Relaxed structures: HfSnS2Se2

Sheets with different numbers of (100) layers were taken from layered HfSnS2Se2, stacked as in the bulk. Indices refer to the conventional cell of the ordered crystal (Cm). On the hexagonal axes of the simpler crystal in which Sn and Hf aren't told apart, (100) is of the type {0001}. Each sheet stands free in vacuum, and its atoms and in-plane lattice relaxed.

A sheet of HfSnS2Se2 (Cm), 1 layer, relaxed in PBE+D3(BJ) (GPAW):
6
Lattice="6.5571 0 0 0 3.6611 0 0 0 16.0962" pbc="T T F"
Se 2.317 0 6.531
Se 5.314 1.831 6.494
Sn 0.058 0 7.963
Hf 3.269 1.831 8.336
S 1.042 1.831 9.534
S 4.394 0 9.609

A sheet of HfSnS2Se2 (Cm), 2 layers, relaxed in PBE+D3(BJ) (GPAW):
12
Lattice="6.5416 0 0 0 3.6695 0 0 0 22.0732" pbc="T T F"
Se 2.31 0 6.515
Se 5.313 1.835 6.478
Sn 0.053 0 7.949
Hf 3.26 1.835 8.308
S 1.039 1.835 9.52
S 4.378 0 9.584
Se 1.966 0 12.494
Se 5.497 1.835 12.532
Sn 3.243 1.835 13.962
Hf 6.438 0 14.321
S 4.211 0 15.533
S 1.018 1.835 15.599
